Relaxed structures from a DFT study of Zn on Zr's site in ZrSiO4 (I41/amd)

They can include metastable forms and reference structures, such as a clean host or a free molecule. Learned potentials proposed many of the starting structures, and made any amorphous part.

A periodic cell (O64Si16ZnZr15, charge -2), relaxed in HSE06:
96
Lattice="6.6226 -6.6226 5.988 6.6226 6.6226 5.988 -6.6226 -6.6226 5.988" pbc="T T T"
O -1.219 -1.658 2.672
O 1.22 -1.657 2.673
Si 0 -1.657 3.742
Zr 3.318 1.661 3.742
O 3.326 -2.87 4.16
O 3.326 -0.443 4.16
O 0 -2.876 4.812
O 0 -0.438 4.811
Zr 0.001 -4.976 5.231
Si 3.341 -1.656 5.257
O -4.516 -4.974 5.654
O -2.091 -4.965 5.664
O 2.092 -4.965 5.664
O 4.517 -4.973 5.654
O 2.091 1.651 5.663
O 4.517 1.66 5.654
O 2.085 -1.657 6.295
O 4.521 -1.657 6.347
Si -3.311 -4.968 6.736
Si 3.312 -4.968 6.736
Zr 0 -1.654 6.745
Zn 6.624 -1.654 6.735
Si 3.311 1.654 6.735
Zr 6.624 4.966 6.729
O 0.001 -3.752 7.145
O 6.624 -3.759 7.124
O 6.623 0.447 7.125
O 0.001 -6.175 7.164
O 6.623 -6.193 7.176
O 6.622 2.879 7.176
O -3.314 -6.188 7.808
O 3.314 -6.187 7.808
O -3.305 -3.763 7.818
O 3.306 -3.763 7.819
O 3.306 0.45 7.817
O 3.314 2.874 7.807
Zr -3.304 -8.281 8.234
Zr 3.304 -8.28 8.239
Si 0 -4.956 8.237
Si 6.623 -4.938 8.216
Zr 3.38 -1.656 8.213
Si 6.623 1.625 8.218
O -1.219 -8.277 8.615
O 1.219 -8.278 8.614
O -1.22 -1.657 8.65
O 1.22 -1.657 8.649
O 5.338 -1.657 8.798
O 7.907 -1.656 8.797
O 5.409 -4.953 9.311
O 7.837 -4.953 9.312
O -1.227 -4.937 9.292
O 1.229 -4.937 9.291
O 5.407 1.641 9.311
O 7.839 1.641 9.311
Si 0 -8.279 9.714
Zr 3.307 -4.962 9.733
Si 0 -1.657 9.729
Si 6.623 -1.656 9.746
Zr 3.304 1.649 9.729
Zr 9.941 1.648 9.728
O 3.297 -9.494 10.149
O 3.297 -7.065 10.148
O 3.28 -2.883 10.167
O 9.965 -2.883 10.167
O 3.28 -0.429 10.168
O 9.965 -0.43 10.168
O 0 -9.565 10.66
O 0.001 -6.997 10.665
O 0 -2.875 10.81
O 6.624 -2.876 10.845
O 0 -0.438 10.811
O 6.623 -0.437 10.846
Zr 0 -11.522 11.244
Si 3.282 -8.279 11.244
Zr 0 -5.036 11.244
Zr 6.621 -4.961 11.224
Si 3.3 -1.657 11.224
Si 9.946 -1.657 11.224
O 2.106 -4.963 11.643
O 4.531 -4.971 11.652
O 2.102 -8.28 12.334
O 4.538 -8.28 12.283
O 2.095 -1.656 12.314
O 4.521 -1.656 12.294
O 8.726 -1.656 12.296
O 11.15 -1.656 12.314
Si 3.312 -4.968 12.724
Zr 6.622 -1.657 12.723
O 6.623 -6.184 13.133
O 6.623 -3.759 13.154
O 3.316 -6.173 13.806
O 3.309 -3.748 13.796
Zr 3.243 -8.278 14.201
Si 6.623 -4.98 14.225
O 5.395 -5 15.28
O 7.85 -5 15.28

A periodic cell (O64Si16ZnZr15, charge -1, net moment 1 μB), relaxed in HSE06:
96
Lattice="6.6226 -6.6226 5.988 6.6226 6.6226 5.988 -6.6226 -6.6226 5.988" pbc="T T T"
O -1.216 -1.652 2.673
O 1.211 -1.653 2.673
Zr 3.302 1.659 3.747
Si -0.003 -1.66 3.751
O 3.323 -2.867 4.157
O 3.325 -0.442 4.157
O -0.002 -2.886 4.812
O -0.002 -0.443 4.823
Zr 0.002 -4.982 5.221
Si 3.338 -1.655 5.256
O -4.515 -4.967 5.661
O -2.085 -4.967 5.657
O 2.091 -4.961 5.657
O 4.521 -4.969 5.658
O 2.094 1.654 5.661
O 4.522 1.676 5.655
O 2.085 -1.661 6.299
O 4.522 -1.645 6.345
Si -3.301 -4.968 6.735
Si 3.309 -4.965 6.734
Zr -0.002 -1.657 6.748
Si 3.312 1.662 6.736
Zr 6.621 4.991 6.74
Zn 6.613 -1.719 6.887
O 6.625 -3.776 7.13
O 6.628 0.45 7.059
O 0.014 -6.189 7.164
O 6.625 -6.192 7.174
O -0.006 -3.758 7.162
O 6.625 2.882 7.172
O -3.305 -6.187 7.81
O 3.309 -6.186 7.807
O -3.285 -3.765 7.823
O 3.302 -3.761 7.819
O 3.296 0.455 7.815
O 3.318 2.88 7.808
Zr -3.332 -8.279 8.228
Zr 3.322 -8.278 8.231
Si 0.018 -4.973 8.235
Si 6.625 -4.949 8.227
Zr 3.365 -1.65 8.214
Si 6.626 1.604 8.198
O -1.227 -8.303 8.599
O 1.222 -8.298 8.605
O -1.219 -1.646 8.649
O 1.217 -1.647 8.648
O 5.349 -1.655 8.773
O 7.9 -1.659 8.775
O -1.197 -5.005 9.324
O 1.227 -4.951 9.315
O 5.412 -4.966 9.315
O 7.839 -4.967 9.315
O 5.412 1.621 9.289
O 7.838 1.622 9.291
Si -0.006 -8.359 9.647
Zr 3.319 -4.958 9.732
Si 6.624 -1.66 9.741
Si 0 -1.625 9.721
Zr 3.312 1.651 9.726
Zr 9.939 1.652 9.726
O 3.3 -9.49 10.146
O 3.29 -7.063 10.143
O 3.282 -2.88 10.163
O 9.97 -2.884 10.162
O 3.281 -0.426 10.162
O 9.965 -0.428 10.163
O -0.09 -6.972 10.557
O 0.008 -9.491 10.741
O 6.623 -2.881 10.832
O -0.005 -2.843 10.811
O 0.001 -0.42 10.812
O 6.625 -0.443 10.835
Si 3.278 -8.275 11.241
Zr 6.623 -4.966 11.231
Si 3.298 -1.653 11.22
Si 9.95 -1.655 11.219
Zr 0.004 -11.548 11.259
Zr 0.008 -4.893 11.271
O 2.103 -4.955 11.646
O 4.532 -4.968 11.65
O 2.088 -8.257 12.324
O 4.529 -8.281 12.288
O 2.087 -1.653 12.308
O 4.517 -1.653 12.292
O 8.73 -1.657 12.291
O 11.158 -1.652 12.31
Si 3.316 -4.963 12.725
Zr 6.625 -1.663 12.682
O 6.623 -6.181 13.147
O 6.625 -3.755 13.149
O 3.331 -6.168 13.806
O 3.306 -3.743 13.795
Zr 3.256 -8.271 14.202
Si 6.625 -4.97 14.228
O 5.406 -4.954 15.298
O 7.845 -4.958 15.297

A periodic cell (O64Si16ZnZr15, charge -1, net moment 1 μB), relaxed in HSE06:
96
Lattice="6.6226 -6.6226 5.988 6.6226 6.6226 5.988 -6.6226 -6.6226 5.988" pbc="T T T"
O -1.214 -1.655 2.674
O 1.212 -1.655 2.673
Zr 3.306 1.657 3.745
Si -0.001 -1.662 3.753
O 3.323 -2.87 4.16
O 3.326 -0.442 4.159
O 0 -2.886 4.814
O 0 -0.442 4.82
Zr 0.001 -4.977 5.229
Si 3.34 -1.656 5.255
O -4.518 -4.971 5.66
O -2.087 -4.965 5.659
O 2.09 -4.965 5.658
O 4.521 -4.969 5.66
O 2.095 1.652 5.662
O 4.522 1.672 5.657
O 2.086 -1.66 6.296
O 4.525 -1.641 6.346
Si -3.305 -4.968 6.735
Si 3.308 -4.968 6.735
Zr 0 -1.658 6.748
Si 3.312 1.659 6.737
Zr 6.622 4.987 6.739
Zn 6.61 -1.718 6.895
O 6.626 -3.774 7.13
O 6.624 0.45 7.067
O 0.003 -6.19 7.162
O 6.624 -6.195 7.18
O -0.001 -3.757 7.165
O 6.625 2.883 7.173
O -3.308 -6.188 7.807
O 3.31 -6.189 7.807
O -3.291 -3.764 7.822
O 3.297 -3.763 7.82
O 3.299 0.453 7.818
O 3.317 2.878 7.808
Zr -3.326 -8.28 8.234
Zr 3.322 -8.28 8.231
Si 0.007 -4.974 8.234
Si 6.624 -4.948 8.229
Zr 3.361 -1.653 8.211
Si 6.623 1.608 8.201
O -1.225 -8.302 8.606
O 1.224 -8.301 8.606
O -1.218 -1.647 8.647
O 1.219 -1.647 8.649
O 5.354 -1.659 8.772
O 7.897 -1.661 8.779
O -1.205 -4.99 9.321
O 1.216 -4.97 9.318
O 5.41 -4.963 9.315
O 7.839 -4.962 9.315
O 5.411 1.624 9.293
O 7.836 1.621 9.293
Si -0.001 -8.368 9.648
Zr 3.317 -4.962 9.729
Si 6.625 -1.661 9.746
Si -0.001 -1.628 9.72
Zr 3.309 1.654 9.729
Zr 9.94 1.652 9.731
O 3.299 -9.491 10.147
O 3.292 -7.064 10.146
O 3.283 -2.881 10.163
O 9.972 -2.884 10.163
O 3.284 -0.428 10.161
O 9.965 -0.429 10.161
O -0.032 -6.984 10.569
O 0.004 -9.509 10.73
O 6.62 -2.879 10.837
O -0.002 -2.848 10.808
O 0 -0.423 10.812
O 6.622 -0.443 10.838
Si 3.279 -8.278 11.242
Zr 6.623 -4.973 11.229
Si 3.298 -1.654 11.22
Si 9.951 -1.655 11.219
Zr 0.001 -11.553 11.26
Zr 0.003 -4.903 11.273
O 2.102 -4.952 11.646
O 4.529 -4.972 11.65
O 2.091 -8.263 12.33
O 4.533 -8.281 12.282
O 2.088 -1.654 12.309
O 4.516 -1.654 12.292
O 8.729 -1.658 12.287
O 11.158 -1.654 12.31
Si 3.314 -4.963 12.725
Zr 6.625 -1.663 12.695
O 6.623 -6.182 13.145
O 6.624 -3.757 13.149
O 3.324 -6.169 13.806
O 3.306 -3.744 13.797
Zr 3.259 -8.273 14.2
Si 6.624 -4.973 14.227
O 5.405 -4.963 15.296
O 7.843 -4.967 15.296

A periodic cell (O64Si16ZnZr15), relaxed in DD-RSH-CAM:
96
Lattice="6.6226 -6.6226 5.988 6.6226 6.6226 5.988 -6.6226 -6.6226 5.988" pbc="T T T"
O -1.2 -1.68 2.674
O 1.22 -1.656 2.713
Si -0.011 -1.665 3.762
Zr 3.315 1.638 3.755
O 3.335 -2.853 4.161
O 3.317 -0.444 4.177
O -0.05 -2.857 4.862
O -0.057 -0.47 4.852
Zr -0.005 -4.98 5.237
Si 3.33 -1.655 5.252
O 4.511 -4.958 5.645
O -4.509 -4.946 5.67
O -2.099 -4.934 5.676
O 2.096 -4.917 5.653
O 2.113 1.644 5.67
O 4.528 1.645 5.656
O 2.084 -1.665 6.3
O 4.49 -1.632 6.352
Si 3.311 -4.939 6.723
Zr 0.083 -1.671 6.745
Si 3.328 1.645 6.741
Si -3.308 -4.943 6.754
Zr 6.663 4.981 6.761
Zn 6.391 -1.77 6.99
O 6.634 -3.793 7.131
O 6.589 0.495 7.083
O 0.04 -6.176 7.156
O 6.63 -6.204 7.197
O -0.029 -3.758 7.188
O 6.639 2.894 7.176
O -3.296 -6.166 7.821
O 3.314 -6.158 7.77
O 3.32 -3.741 7.817
O 3.312 0.446 7.825
O 3.347 2.86 7.803
O -3.328 -3.754 7.86
Zr 3.348 -8.272 8.176
Si 0.017 -4.983 8.25
Si 6.636 -4.956 8.235
Si 6.613 1.635 8.218
Zr -3.295 -8.264 8.262
Zr 3.366 -1.636 8.259
O 1.246 -8.406 8.543
O -1.173 -1.659 8.631
O -1.167 -8.171 8.697
O 1.238 -1.662 8.653
O 7.917 -1.669 8.71
O 5.389 -1.66 8.79
O 7.834 -4.981 9.332
O 1.232 -4.945 9.313
O 5.426 -4.948 9.32
O 5.41 1.651 9.313
O 7.817 1.654 9.309
O -1.164 -5.06 9.362
Si 0.086 -8.471 9.647
Zr 3.326 -4.917 9.711
Si 0.031 -1.658 9.729
Si 6.676 -1.66 9.743
Zr 3.298 1.654 9.735
Zr 9.94 1.677 9.725
O 3.33 -7.017 10.028
O 3.189 -9.457 10.111
O 3.31 -2.851 10.182
O 10.019 -2.871 10.198
O 3.308 -0.427 10.184
O 9.995 -0.438 10.193
O -0.068 -9.673 10.623
O 0.578 -7.242 10.741
O 0.018 -2.868 10.809
O 6.675 -2.864 10.838
O 0.022 -0.466 10.817
O 6.674 -0.451 10.828
Si 3.068 -8.185 11.074
Zr -0.006 -11.593 11.247
Zr 6.624 -4.968 11.236
Zr 0.033 -4.908 11.29
Si 9.988 -1.652 11.253
Si 3.331 -1.639 11.25
O 1.478 -7.878 11.652
O 2.122 -4.95 11.653
O 4.527 -4.991 11.663
O 8.766 -1.651 12.289
O 11.189 -1.651 12.324
O 2.13 -1.647 12.339
O 4.543 -1.646 12.325
O 3.972 -8.263 12.368
Si 3.32 -4.969 12.741
Zr 6.648 -1.66 12.702
O 6.627 -6.211 13.13
O 6.595 -3.786 13.156
O 3.258 -6.168 13.83
O 3.339 -3.745 13.806
Si 6.616 -5.01 14.222
Zr 3.327 -8.266 14.368
O 5.391 -5.068 15.265
O 7.843 -5.03 15.273

A periodic cell (O64Si16ZnZr15, charge -1, net moment 1 μB), relaxed in DD-RSH-CAM:
96
Lattice="6.6226 -6.6226 5.988 6.6226 6.6226 5.988 -6.6226 -6.6226 5.988" pbc="T T T"
O -1.224 -1.657 2.673
O 1.205 -1.657 2.663
Si -0.005 -1.657 3.733
Zr 3.317 1.65 3.741
O 3.31 -2.863 4.153
O 3.31 -0.45 4.153
O 0 -2.864 4.809
O 0 -0.449 4.809
Zr 0.003 -4.951 5.237
Si 3.315 -1.656 5.237
O -4.504 -4.979 5.655
O -2.093 -4.963 5.663
O 2.098 -4.974 5.664
O 4.508 -4.983 5.652
O 2.099 1.661 5.664
O 4.508 1.67 5.652
O 2.081 -1.656 6.291
O 4.48 -1.656 6.332
Zn 6.537 -1.657 6.535
Si -3.304 -4.969 6.734
Si 3.311 -4.973 6.737
Zr 0.031 -1.657 6.728
Si 3.311 1.66 6.736
Zr 6.62 4.966 6.724
O 6.639 -3.776 7.123
O 6.64 0.461 7.124
O 0.001 -6.165 7.17
O 6.62 -6.194 7.176
O 0.003 -3.753 7.153
O 6.62 2.88 7.176
O -3.313 -6.177 7.809
O 3.314 -6.184 7.812
O -3.287 -3.765 7.814
O 3.307 -3.769 7.812
O 3.307 0.456 7.812
O 3.314 2.871 7.812
Zr -3.32 -8.279 8.23
Zr 3.305 -8.279 8.242
Si 0.003 -4.955 8.243
Si 6.623 -4.948 8.216
Zr 3.365 -1.656 8.198
Si 6.624 1.634 8.216
O -1.213 -8.279 8.623
O 1.205 -8.279 8.622
O -1.178 -1.657 8.648
O 1.233 -1.657 8.65
O 5.397 -1.656 8.718
O 7.914 -1.661 8.916
O 5.418 -4.96 9.311
O 7.831 -4.951 9.31
O -1.218 -4.941 9.299
O 1.221 -4.945 9.301
O 5.418 1.647 9.311
O 7.831 1.637 9.311
Si -0.004 -8.279 9.713
Zr 3.308 -4.963 9.729
Si 0.033 -1.657 9.738
Zr 3.308 1.651 9.729
Zr 9.94 1.66 9.73
Si 6.499 -1.657 9.82
O 9.927 -2.86 10.139
O 9.93 -0.451 10.14
O 3.283 -9.484 10.167
O 3.283 -7.074 10.167
O 3.313 -2.87 10.157
O 3.313 -0.443 10.157
O -0.003 -9.54 10.691
O -0.004 -7.019 10.691
O 0.013 -2.867 10.808
O 0.014 -0.446 10.808
O 6.587 -2.87 10.859
O 6.586 -0.443 10.859
Zr 6.625 -4.985 11.225
Si 3.306 -1.656 11.223
Si 9.935 -1.656 11.222
Zr 0.005 -11.54 11.252
Si 3.272 -8.279 11.257
Zr 0.005 -5.019 11.252
O 2.119 -4.957 11.643
O 4.53 -4.973 11.652
O 4.542 -8.279 12.287
O 2.103 -1.656 12.303
O 4.513 -1.656 12.302
O 8.721 -1.656 12.289
O 11.14 -1.657 12.297
O 2.135 -8.279 12.401
Si 3.318 -4.967 12.722
Zr 6.617 -1.656 12.762
O 6.625 -6.182 13.141
O 6.624 -3.771 13.158
O 3.336 -6.17 13.802
O 3.31 -3.759 13.797
Zr 3.398 -8.279 14.174
Si 6.626 -4.981 14.231
O 5.405 -4.994 15.286
O 7.844 -4.991 15.289

A periodic cell (O64Si16ZnZr15, charge -2), relaxed in DD-RSH-CAM:
96
Lattice="6.6226 -6.6226 5.988 6.6226 6.6226 5.988 -6.6226 -6.6226 5.988" pbc="T T T"
O -1.212 -1.657 2.673
O 1.212 -1.657 2.672
Si 0 -1.656 3.742
Zr 3.319 1.662 3.742
O 3.32 -2.863 4.159
O 3.32 -0.45 4.159
O 0 -2.869 4.811
O 0 -0.444 4.811
Zr 0.001 -4.974 5.239
Si 3.325 -1.656 5.253
O -4.508 -4.97 5.654
O -2.098 -4.966 5.664
O 2.099 -4.966 5.665
O 4.509 -4.97 5.655
O 2.099 1.653 5.665
O 4.509 1.657 5.654
O 2.082 -1.656 6.293
O 4.493 -1.656 6.346
Si -3.311 -4.968 6.735
Si 3.311 -4.968 6.736
Zn 6.623 -1.655 6.735
Si 3.312 1.655 6.736
Zr 6.622 4.967 6.72
Zr 0.001 -1.657 6.751
O 0 -3.761 7.149
O 6.623 -3.786 7.125
O 6.623 0.473 7.125
O 0 -6.17 7.166
O 6.623 -6.198 7.178
O 6.623 2.885 7.177
O -3.313 -6.18 7.806
O 3.314 -6.181 7.807
O -3.309 -3.771 7.817
O 3.309 -3.77 7.817
O 3.31 0.457 7.817
O 3.313 2.867 7.807
Zr -3.305 -8.278 8.236
Zr 3.305 -8.279 8.232
Si 0 -4.958 8.238
Si 6.623 -4.954 8.218
Zr 3.377 -1.657 8.213
Si 6.623 1.642 8.217
O -1.209 -8.279 8.617
O 1.21 -8.279 8.617
O -1.209 -1.656 8.65
O 1.21 -1.656 8.65
O 5.345 -1.657 8.793
O 7.9 -1.656 8.792
O 5.417 -4.959 9.313
O 7.829 -4.959 9.312
O -1.221 -4.946 9.292
O 1.221 -4.946 9.293
O 5.418 1.647 9.312
O 7.828 1.647 9.312
Si 0 -8.28 9.717
Zr 3.304 -4.961 9.728
Si 0 -1.657 9.73
Si 6.623 -1.657 9.742
Zr 3.305 1.647 9.73
Zr 9.942 1.647 9.731
O 3.304 -9.485 10.147
O 3.304 -7.074 10.147
O 3.288 -2.879 10.168
O 9.957 -2.878 10.168
O 3.289 -0.435 10.168
O 9.957 -0.435 10.167
O 0 -9.558 10.665
O 0 -7.004 10.669
O 0.001 -2.867 10.81
O 6.622 -2.866 10.843
O 0.001 -0.447 10.81
O 6.622 -0.447 10.842
Zr 0 -11.526 11.247
Si 3.299 -8.279 11.242
Zr 0 -5.033 11.246
Zr 6.624 -4.962 11.224
Si 3.301 -1.656 11.221
Si 9.944 -1.657 11.221
O 2.115 -4.966 11.642
O 4.524 -4.97 11.653
O 2.13 -8.279 12.334
O 4.542 -8.279 12.282
O 2.106 -1.657 12.312
O 4.513 -1.657 12.293
O 8.733 -1.657 12.292
O 11.141 -1.657 12.311
Si 3.312 -4.968 12.724
Zr 6.624 -1.656 12.725
O 6.623 -6.174 13.136
O 6.623 -3.767 13.155
O 3.313 -6.165 13.805
O 3.31 -3.756 13.795
Zr 3.246 -8.28 14.202
Si 6.623 -4.978 14.227
O 5.401 -4.991 15.279
O 7.845 -4.991 15.28

A periodic cell (O64Si16ZnZr15, charge -1, net moment 1 μB), relaxed in DD-RSH-CAM:
96
Lattice="6.6226 -6.6226 5.988 6.6226 6.6226 5.988 -6.6226 -6.6226 5.988" pbc="T T T"
O 1.206 -1.651 2.675
O -1.209 -1.65 2.674
Zr 3.309 1.661 3.746
Si -0.002 -1.66 3.751
O 3.319 -2.859 4.159
O 3.324 -0.449 4.159
O -0.002 -2.879 4.81
O -0.002 -0.45 4.82
Zr 0.002 -4.974 5.225
Si 3.331 -1.654 5.256
O -4.508 -4.969 5.661
O -2.092 -4.967 5.659
O 2.099 -4.961 5.659
O 4.515 -4.97 5.657
O 2.103 1.654 5.663
O 4.515 1.684 5.656
O 2.082 -1.658 6.293
O 4.498 -1.648 6.353
Si -3.302 -4.968 6.735
Si 3.311 -4.966 6.734
Zr -0.002 -1.659 6.749
Si 3.313 1.664 6.736
Zr 6.622 4.997 6.74
Zn 6.61 -1.743 6.916
O 6.625 -3.799 7.134
O 6.628 0.481 7.057
O 0.014 -6.181 7.168
O 6.626 -6.197 7.183
O -0.006 -3.765 7.163
O 6.625 2.89 7.171
O -3.305 -6.18 7.809
O 3.309 -6.179 7.806
O -3.291 -3.772 7.821
O 3.306 -3.769 7.817
O 3.302 0.464 7.814
O 3.318 2.874 7.808
Zr -3.329 -8.279 8.228
Zr 3.322 -8.279 8.229
Si 0.015 -4.97 8.238
Si 6.626 -4.96 8.233
Zr 3.362 -1.651 8.21
Si 6.626 1.619 8.199
O -1.214 -8.317 8.601
O 1.21 -8.32 8.607
O -1.211 -1.644 8.651
O 1.209 -1.644 8.65
O 5.362 -1.657 8.768
O 7.886 -1.66 8.769
O -1.188 -4.998 9.326
O 5.42 -4.971 9.317
O 7.833 -4.971 9.317
O 1.22 -4.942 9.314
O 5.42 1.629 9.289
O 7.829 1.631 9.291
Si -0.006 -8.4 9.643
Zr 3.316 -4.956 9.73
Si 6.624 -1.659 9.743
Si -0.001 -1.62 9.72
Zr 3.312 1.652 9.727
Zr 9.938 1.652 9.727
O 3.305 -9.482 10.148
O 3.291 -7.07 10.144
O 3.285 -2.872 10.162
O 9.966 -2.874 10.16
O 3.286 -0.432 10.16
O 9.959 -0.434 10.159
O -0.096 -6.981 10.54
O 0.013 -9.501 10.751
O 6.623 -2.869 10.834
O -0.004 -2.834 10.808
O 0.001 -0.423 10.81
O 6.625 -0.45 10.834
Si 3.287 -8.275 11.241
Zr 6.623 -4.971 11.23
Si 3.3 -1.651 11.217
Si 9.948 -1.653 11.216
Zr 0.004 -11.546 11.26
Zr 0.006 -4.883 11.275
O 2.109 -4.948 11.646
O 4.522 -4.968 11.651
O 2.11 -8.256 12.328
O 4.531 -8.279 12.283
O 2.096 -1.651 12.305
O 4.51 -1.651 12.288
O 8.737 -1.655 12.288
O 11.15 -1.65 12.305
Si 3.313 -4.96 12.725
Zr 6.625 -1.66 12.68
O 6.623 -6.175 13.144
O 6.625 -3.766 13.148
O 3.325 -6.159 13.805
O 3.306 -3.749 13.795
Zr 3.257 -8.271 14.196
Si 6.625 -4.973 14.226
O 5.412 -4.957 15.292
O 7.839 -4.962 15.292

A periodic cell (O64Si16ZnZr15, charge -1, net moment 1 μB), relaxed in HSE06:
96
Lattice="6.6226 -6.6226 5.988 6.6226 6.6226 5.988 -6.6226 -6.6226 5.988" pbc="T T T"
O -1.213 -1.653 2.673
O 1.217 -1.652 2.673
Si 0.003 -1.66 3.75
Zr 3.304 1.663 3.741
O 3.322 -2.867 4.16
O 3.333 -0.44 4.157
O 0.002 -2.885 4.811
O 0.002 -0.442 4.82
Zr -0.003 -4.977 5.224
Si 3.345 -1.653 5.255
O -4.522 -4.97 5.657
O -2.092 -4.961 5.657
O 2.085 -4.968 5.657
O 4.514 -4.968 5.661
O 2.092 1.655 5.662
O 4.52 1.668 5.658
O 2.091 -1.657 6.297
O 4.535 -1.633 6.34
Si -3.31 -4.965 6.734
Si 3.301 -4.968 6.735
Zr 0.002 -1.658 6.747
Si 3.307 1.659 6.737
Zr 6.625 4.991 6.741
Zn 6.634 -1.721 6.889
O 6.62 -3.775 7.13
O 6.617 0.452 7.059
O -0.015 -6.19 7.163
O 6.62 -6.193 7.176
O 0.007 -3.758 7.164
O 6.62 2.884 7.171
O -3.31 -6.186 7.806
O 3.306 -6.188 7.809
O -3.304 -3.762 7.818
O 3.284 -3.766 7.824
O 3.293 0.455 7.818
O 3.317 2.88 7.806
Zr -3.319 -8.277 8.233
Zr 3.328 -8.279 8.231
Si -0.02 -4.974 8.234
Si 6.62 -4.948 8.227
Zr 3.364 -1.65 8.21
Si 6.619 1.605 8.197
O -1.218 -8.297 8.611
O 1.224 -8.304 8.601
O -1.217 -1.647 8.65
O 1.219 -1.646 8.65
O 5.348 -1.66 8.771
O 7.894 -1.656 8.77
O 1.193 -5.009 9.325
O 5.405 -4.965 9.314
O 7.833 -4.965 9.314
O -1.228 -4.949 9.315
O 5.408 1.623 9.291
O 7.832 1.622 9.289
Si 0.008 -8.362 9.652
Zr 3.318 -4.965 9.734
Si 6.622 -1.66 9.739
Si 0.001 -1.625 9.722
Zr 3.306 1.653 9.728
Zr 9.934 1.654 9.727
O 3.3 -9.489 10.147
O 3.299 -7.065 10.147
O 3.275 -2.884 10.161
O 9.964 -2.88 10.162
O 3.281 -0.428 10.16
O 9.965 -0.426 10.16
O 0.1 -6.969 10.558
O -0.009 -9.495 10.744
O 6.622 -2.879 10.832
O 0.005 -2.845 10.81
O -0.001 -0.418 10.812
O 6.621 -0.444 10.833
Si 3.283 -8.278 11.245
Zr 6.622 -4.97 11.23
Si 3.296 -1.655 11.217
Si 9.947 -1.652 11.218
Zr -0.005 -11.544 11.259
Zr -0.007 -4.897 11.271
O 4.528 -4.968 11.649
O 2.1 -4.944 11.643
O 2.101 -8.267 12.337
O 4.54 -8.282 12.284
O 2.088 -1.652 12.309
O 4.516 -1.657 12.289
O 8.729 -1.652 12.289
O 11.158 -1.653 12.308
Si 3.31 -4.961 12.724
Zr 6.621 -1.661 12.686
O 6.622 -6.181 13.147
O 6.62 -3.755 13.148
O 3.324 -6.167 13.804
O 3.304 -3.742 13.796
Zr 3.261 -8.274 14.198
Si 6.62 -4.97 14.228
O 5.401 -4.961 15.297
O 7.839 -4.957 15.297

A periodic cell (O64Si16ZnZr15, charge -1, net moment 1 μB), relaxed in DD-RSH-CAM:
96
Lattice="6.6226 -6.6226 5.988 6.6226 6.6226 5.988 -6.6226 -6.6226 5.988" pbc="T T T"
O -1.207 -1.652 2.674
O 1.21 -1.652 2.673
Si 0.002 -1.66 3.749
Zr 3.308 1.666 3.741
O 3.317 -2.86 4.159
O 3.333 -0.448 4.155
O 0.002 -2.878 4.809
O 0.002 -0.45 4.819
Zr -0.002 -4.975 5.226
Si 3.334 -1.653 5.251
O -4.514 -4.971 5.657
O -2.099 -4.961 5.658
O 2.092 -4.968 5.658
O 4.507 -4.97 5.66
O 2.1 1.654 5.662
O 4.514 1.675 5.657
O 2.09 -1.657 6.295
O 4.512 -1.634 6.337
Si -3.31 -4.966 6.734
Si 3.301 -4.968 6.735
Zr 0.002 -1.659 6.748
Si 3.309 1.661 6.736
Zr 6.624 4.998 6.74
Zn 6.636 -1.752 6.929
O 6.62 -3.803 7.137
O 6.617 0.483 7.053
O -0.015 -6.181 7.169
O 6.62 -6.197 7.181
O 0.006 -3.765 7.161
O 6.62 2.892 7.174
O -3.31 -6.179 7.806
O 3.305 -6.18 7.809
O -3.306 -3.769 7.818
O 3.29 -3.772 7.821
O 3.298 0.463 7.817
O 3.317 2.874 7.805
Zr -3.323 -8.277 8.231
Zr 3.33 -8.278 8.229
Si -0.015 -4.969 8.238
Si 6.62 -4.965 8.235
Zr 3.369 -1.648 8.207
Si 6.62 1.619 8.198
O -1.215 -8.314 8.606
O 1.218 -8.312 8.599
O -1.21 -1.644 8.65
O 1.212 -1.644 8.65
O 5.36 -1.661 8.771
O 7.882 -1.658 8.77
O 1.186 -5.003 9.328
O 5.412 -4.971 9.319
O 7.826 -4.97 9.319
O -1.22 -4.945 9.314
O 5.415 1.63 9.291
O 7.825 1.629 9.289
Si 0.006 -8.399 9.637
Zr 3.313 -4.962 9.733
Si 6.622 -1.659 9.747
Si 0.001 -1.62 9.72
Zr 3.306 1.652 9.727
Zr 9.935 1.652 9.726
O 3.304 -9.482 10.145
O 3.297 -7.072 10.147
O 3.281 -2.874 10.161
O 9.959 -2.872 10.162
O 3.287 -0.435 10.159
O 9.959 -0.433 10.159
O 0.098 -6.981 10.538
O -0.013 -9.496 10.749
O 6.622 -2.871 10.836
O 0.004 -2.829 10.811
O -0.001 -0.422 10.809
O 6.621 -0.448 10.837
Si 3.295 -8.278 11.242
Zr 6.622 -4.971 11.233
Si 3.298 -1.654 11.217
Si 9.946 -1.651 11.218
Zr -0.005 -11.542 11.259
Zr -0.006 -4.87 11.276
O 4.52 -4.969 11.65
O 2.107 -4.938 11.644
O 2.124 -8.271 12.337
O 4.541 -8.281 12.282
O 2.095 -1.651 12.306
O 4.508 -1.655 12.289
O 8.736 -1.651 12.289
O 11.15 -1.651 12.306
Si 3.31 -4.959 12.724
Zr 6.62 -1.661 12.683
O 6.623 -6.175 13.145
O 6.621 -3.765 13.147
O 3.32 -6.159 13.802
O 3.304 -3.748 13.795
Zr 3.257 -8.273 14.196
Si 6.62 -4.972 14.226
O 5.407 -4.963 15.292
O 7.833 -4.958 15.293
